Relaxed structures: CrI2

In CrI2, every I atom was replaced by Cl or Br. Each began in the structure of CrI2, and the atoms and the lattice relaxed within its symmetry.

CrI2 (Cmc21), spin-polarized, relaxed in HSE06+D3 (VASP):
{"group": "Cmc2_1", "cell": {"a": 3.937, "b": 7.674, "c": 13.824}, "sites": [["Cr", "4a", 0, 0.1597, 0.0027], ["I", "4a", 0, 0.2116, 0.6214], ["I", "4a", 0, 0.4692, 0.384]]}

CrI2 (Cmc21), spin-polarized, relaxed in rVV10 (our DFT code):
{"group": "Cmc2_1", "cell": {"a": 3.963, "b": 7.642, "c": 13.297}, "sites": [["Cr", "4a", 0, 0.1608, 0.0027], ["I", "4a", 0, 0.2094, 0.6272], ["I", "4a", 0, 0.4713, 0.3783]]}

CrI2 (Cmc21), spin-polarized, relaxed in r2SCAN+D3(BJ) (our DFT code):
{"group": "Cmc2_1", "cell": {"a": 3.933, "b": 7.562, "c": 13.502}, "sites": [["Cr", "4a", 0, 0.161, 0.0027], ["I", "4a", 0, 0.2074, 0.6242], ["I", "4a", 0, 0.4716, 0.3812]]}

CrCl2 (Cmc21), spin-polarized, not the ground state, relaxed in HSE06+D3 (VASP):
{"group": "Cmc2_1", "cell": {"a": 3.465, "b": 7.069, "c": 11.609}, "sites": [["Cl", "4a", 0, 0.2166, 0.6203], ["Cl", "4a", 0, 0.475, 0.3852], ["Cr", "4a", 0, 0.1543, 0.0027]]}

CrCl2 (Cmc21), spin-polarized, not the ground state, relaxed in rVV10 (our DFT code):
{"group": "Cmc2_1", "cell": {"a": 3.474, "b": 7.055, "c": 11.306}, "sites": [["Cl", "4a", 0, 0.2171, 0.6253], ["Cl", "4a", 0, 0.4724, 0.3801], ["Cr", "4a", 0, 0.1555, 0.0027]]}

CrCl2 (Cmc21), spin-polarized, not the ground state, relaxed in r2SCAN+D3(BJ) (our DFT code):
{"group": "Cmc2_1", "cell": {"a": 3.452, "b": 6.882, "c": 11.459}, "sites": [["Cl", "4a", 0, 0.2125, 0.6229], ["Cl", "4a", 0, 0.4742, 0.3825], ["Cr", "4a", 0, 0.1568, 0.0027]]}

CrCl2 (Cmc21), spin-polarized, not the ground state, relaxed in LDA (CP2K):
{"group": "Cmc2_1", "cell": {"a": 3.375, "b": 6.596, "c": 11.066}, "sites": [["Cl", "4a", 0, 0.2065, 0.6255], ["Cl", "4a", 0, 0.475, 0.38], ["Cr", "4a", 0, 0.1598, 0.0027]]}

CrBr2 (Cmc21), spin-polarized, not the ground state, relaxed in HSE06+D3 (VASP):
{"group": "Cmc2_1", "cell": {"a": 3.649, "b": 7.297, "c": 12.605}, "sites": [["Br", "4a", 0, 0.2149, 0.6212], ["Br", "4a", 0, 0.4724, 0.3842], ["Cr", "4a", 0, 0.1565, 0.0027]]}

CrBr2 (Cmc21), spin-polarized, not the ground state, relaxed in rVV10 (our DFT code):
{"group": "Cmc2_1", "cell": {"a": 3.668, "b": 7.259, "c": 12.201}, "sites": [["Br", "4a", 0, 0.2146, 0.6271], ["Br", "4a", 0, 0.4714, 0.3783], ["Cr", "4a", 0, 0.1576, 0.0027]]}

CrBr2 (Cmc21), spin-polarized, not the ground state, relaxed in r2SCAN+D3(BJ) (our DFT code):
{"group": "Cmc2_1", "cell": {"a": 3.638, "b": 7.121, "c": 12.355}, "sites": [["Br", "4a", 0, 0.2105, 0.6243], ["Br", "4a", 0, 0.4723, 0.3812], ["Cr", "4a", 0, 0.1588, 0.0027]]}

CrBr2 (Cmc21), spin-polarized, not the ground state, relaxed in LDA (CP2K):
{"group": "Cmc2_1", "cell": {"a": 3.601, "b": 6.734, "c": 11.919}, "sites": [["Br", "4a", 0, 0.1946, 0.6262], ["Br", "4a", 0, 0.4803, 0.3791], ["Cr", "4a", 0, 0.1629, 0.0029]]}
